Crystal record: Ti2Ga5 (P4/mbm)

The starting structure is a calculated one, made by putting other elements into a structure from the Materials Project or the Crystallography Open Database and relaxing it with the learned potential PET-OMat.

How was it computed?
Our DFT code relaxed the cell in r2SCAN, with our DFT code's soft PAW datasets, plane waves to 500 eV, Gaussian smearing of 0.1 eV. That geometry also served for the hybrid HSE06 (our DFT code). A copy was also relaxed with the machine-learned potential PET-OMat-S.

Computing times, on virtual CPUs of a shared AMD EPYC server
Method | k-points | One run
r2SCAN (our DFT code) | 3×3×11 | 39 s on 1 CPU
r2SCAN (VASP) | 3×3×11 | not given
r2SCAN+SOC (our DFT code) | 3×3×11 | 75 s on 2 CPUs
v2-sregTM (VASP) | 3×3×11 | not given
HSE06 (our DFT code) | 3×3×10 | 73 s on 4 CPUs
PET-OMat-S | n/a | under 1 s on 1 CPU
PBEsol+DMFT (w2dynamics) | 12×4×4 | not given
One run is the wall time to compute the 14-atom cell from scratch, at fixed geometry with those k-points, plus any analysis of its bands, orbitals and charges, which differs between methods. DMFT's k-points and times are for primitive cells, which can have fewer atoms, and one run covers its bands and all the iterations of its loop.

HSE06 tends to make a metal's bands too wide and its moments too large, so a GGA is often nearer to measurement. The density of states is a broadened average over interpolated bands, and can be 20% or more from the value at the Fermi level itself.

Where are the atoms?
data_Ti2Ga5
_symmetry_space_group_name_H-M 'P4/mbm'
_symmetry_Int_Tables_number 127
_cell_length_a 9.106
_cell_length_b 9.106
_cell_length_c 2.771
_cell_angle_alpha 90
_cell_angle_beta 90
_cell_angle_gamma 90
loop_
_atom_site_label
_atom_site_fract_x
_atom_site_fract_y
_atom_site_fract_z
Ti1 0.3195 0.1805 0
Ga1 0 0.5 0.5
Ga2 0.0603 0.2079 0.5

What does the calculation predict?
Method | Formation energy (eV/atom) | Volume per atom (Å³) | Bulk modulus (GPa) | Density of states within 0.4 eV of E_F (states/eV per atom)
r2SCAN | −0.416 | 16.41 | n/a | 0.52
HSE06 | n/a | n/a | n/a | 0.44
PET-OMat-S | −0.392 | 16.86 | 85 | n/a

It has no band gap in r2SCAN, and the states at the Fermi level are mainly Ti d and Ga p. It has none in HSE06 either. Dynamical mean-field theory (PBEsol+DMFT in w2dynamics; U = 3.7 eV and J = 0.57 eV on Ti d) describes the paramagnet at 600 K. Such results depend on U and J. The paramagnet is a Fermi liquid. It has a mass enhancement of 1.2 and no large unscreened d moment.

What is known of its stability?
At 0 K, PET-OMat-S finds no imaginary vibration in a supercell of 56 atoms.